Crystal record: SnPb3CGe3 (P3m1)

SnPb3CGe3 was derived from SnSi3CGe3 (P3m1; itself made from SiGe by substitution) by replacing Si by Pb.

We optimised the atoms and lattice with plane-wave r2SCAN in our DFT code, keeping the symmetry. For comparison we relaxed it with the hybrid HSE06 (our DFT code), PBEsol (our DFT code) and rMS-RPBEl (VASP).

Computing times, on virtual CPUs of a shared AMD EPYC server
Method | k-points | One run
r2SCAN (our DFT code) | 10×10×3 | 89 s on 1 CPU
PBEsol (our DFT code) | 10×10×3 | 67 s on 1 CPU
rMS-RPBEl (VASP) | 10×10×3 | not given
SCAN (VASP) | 10×10×3 | not given
sX-LDA (VASP) | 10×10×2 | not given
HSE06 (our DFT code) | 8×8×3 | 2.6 min on 8 CPUs
One run is the wall time to compute the 8-atom cell from scratch, at fixed geometry with those k-points, plus any analysis of its bands, orbitals and charges, which differs between methods. sX-LDA (VASP) takes its exact exchange from every second k-point along each axis.

The formation energy's elemental references include diamond-cubic C. HSE06 tends to make a metal's bands too wide and its moments too large, so a GGA is often nearer to measurement. rMS-RPBEl is a regularised meta-GGA “made simple”, meant for molecules on metals. The density of states is a broadened average over interpolated bands, and can be 20% or more from the value at the Fermi level itself.

data_SnPb3CGe3
_symmetry_space_group_name_H-M 'P3m1'
_symmetry_Int_Tables_number 156
_cell_length_a 4.239
_cell_length_b 4.239
_cell_length_c 14.162
_cell_angle_alpha 90
_cell_angle_beta 90
_cell_angle_gamma 120
loop_
_atom_site_label
_atom_site_fract_x
_atom_site_fract_y
_atom_site_fract_z
C1 0 0 0.4961
Pb1 0 0 0.196
Pb2 0.3333 0.6667 0.9286
Pb3 0 0 0.6609
Ge1 0.3333 0.6667 0.2696
Ge2 0 0 0.0035
Ge3 0.3333 0.6667 0.7367
Sn1 0.3333 0.6667 0.4586

At 0 K, r2SCAN finds no imaginary vibration at the zone centre. In r2SCAN it is unstable against its elements.

Property | r2SCAN | HSE06 | PBEsol | rMS-RPBEl
Formation energy (eV/atom) | 0.623 | 0.688 | 0.667 | n/a
Volume per atom (Å³) | 27.54 | 27.34 | 27.17 | 28.10
Bulk modulus (GPa) | n/a | 53 | 51 | n/a
Density of states at E_F (states/eV per atom) | 0.20 | 0.12 | 0.30 | 0.27
Shear modulus (GPa) | n/a | 29 | n/a | n/a
Debye temperature from elasticity (K) | n/a | 216 | n/a | n/a

It has no band gap in r2SCAN. It has none in sX-LDA or HSE06 either. The machine-learned potential SevenNet-0 has no result, as it relaxes the crystal to another structure.